Crystal record: NbGeC2 (P3m1)

This crystal was derived from NbSiC2 (P3m1; itself made from SiC by substitution) by rearranging the Si and Nb atoms into a pattern of space group P3m1, then replacing Si by Ge.

The geometry is from PBEsol (VASP, 520 eV cutoff) under symmetry constraints. Values from the machine-learned potential MACE-MPA-0 follow a separate relaxation.

Computing times, on virtual CPUs of a shared server
Method | k-points | One run
PBEsol (VASP) | 11×11×2 | not given
MS2 (GPAW) | 11×11×2 | 3.2 min on 8 CPUs
MACE-MPA-0 | n/a | under 1 s on 1 CPU
One run is the wall time to compute the 16-atom cell from scratch, at fixed geometry with those k-points, plus any analysis of its bands, orbitals and charges, which differs between methods.

The density of states is a broadened average over interpolated bands, and can be 20% or more from the value at the Fermi level itself. The formation energy's elemental references include diamond-cubic C.

Property | Method and value
Formation energy (eV/atom) | PBEsol gives 0.251, MACE-MPA-0 gives 0.216
Volume per atom (Å³) | PBEsol gives 12.90, MACE-MPA-0 gives 13.08
Bulk modulus (GPa) | MACE-MPA-0 gives 177
Density of states within 0.4 eV of E_F (states/eV per atom) | PBEsol gives 0.23

It has no band gap in PBEsol, and the states at the Fermi level are mainly Nb d.

At 0 K, MACE-MPA-0 finds no imaginary vibration in a supercell of 64 atoms. In PBEsol it is unstable against its elements.

The crystal is trigonal (P3m1). Its primitive cell in fractional coordinates:
a, b, c = 3.293, 3.293, 21.984 Å; α, β, γ = 90°, 90°, 120°
C 0 0 0.37
C 0 0 0.8793
C 0.6667 0.3333 0.1311
C 0.6667 0.3333 0.6194
C 0.3333 0.6667 0.251
C 0.3333 0.6667 0.7505
C 0.3333 0.6667 0.0113
C 0.3333 0.6667 0.4907
Ge 0.6667 0.3333 0.2222
Ge 0.3333 0.6667 0.1021
Ge 0 0 0.4619
Ge 0.3333 0.6667 0.3417
Nb 0.6667 0.3333 0.7148
Nb 0.3333 0.6667 0.5888
Nb 0 0 0.9719
Nb 0.3333 0.6667 0.8452